Relaxed structures: InGa4N5

In InGa4N5, every Ga atom was replaced by Al or Sc. Each began in the structure of InGa4N5, and the atoms and the lattice relaxed within its symmetry.

InAl4N5 (R3m), held on the lattice of InGa4N5, relaxed in PBE (VASP):
{"group": "R3m", "cell": {"a": 3.284, "c": 40.469}, "sites": [["Al", "3a", 0, 0, 0.2041], ["Al", "3a", 0, 0, 0.3955], ["Al", "3a", 0, 0, 0.6011], ["Al", "3a", 0, 0, 0.9983], ["In", "3a", 0, 0, 0.7998], ["N", "3a", 0, 0, 0.1568], ["N", "3a", 0, 0, 0.3473], ["N", "3a", 0, 0, 0.5531], ["N", "3a", 0, 0, 0.7437], ["N", "3a", 0, 0, 0.9502]]}
